Trigonal TiZr2Se6 from first principles

This crystal was derived from TiSn2Se6 (R-3; itself made from SnSe2 by substitution) by replacing Sn by Zr.

Structure relaxed by rev-vdW-DF2 in the program VASP. Also run on that structure: the hybrid HSE06 (VASP).

Computing times, on virtual CPUs of a shared server
Method | k-points | One run
rev-vdW-DF2 (VASP) | 6×6×6 | 4.9 min on 16 CPUs
HSE06 (VASP) | 3×3×3 | 5.4 min on 6 CPUs
One run is the wall time to compute the 9-atom cell from scratch, at fixed geometry with those k-points, plus any analysis of its bands, orbitals and charges, which differs between methods.

The HSE06 k-mesh misses a band edge, which was reached by a step of 0.40 eV along the rev-vdW-DF2 bands.

The crystal is trigonal (R-3). Its primitive cell in POSCAR format:
TiZr2Se6
1.0
3.195 1.8446 6.0868
-3.195 1.8446 6.0868
0 -3.6892 6.0868
Ti Se Zr
1 6 2
Direct
0 0 0
0.5924 0.2348 0.9133
0.0867 0.4076 0.7652
0.2348 0.9133 0.5924
0.7652 0.0867 0.4076
0.9133 0.5924 0.2348
0.4076 0.7652 0.0867
0.6667 0.6667 0.6667
0.3333 0.3333 0.3333

Zr has 6 Se at 2.68 Å; Ti has 6 Se at 2.59 Å.

At 0 K, local-orbital LDA in the program SIESTA finds no imaginary vibration at the zone centre.

Method | Band gap (eV) | Formation energy (eV/atom) | Volume per atom (Å³)
rev-vdW-DF2 | 0.00 | −1.281 | 23.91
HSE06 | 0.58 | n/a | n/a

It has no band gap in rev-vdW-DF2.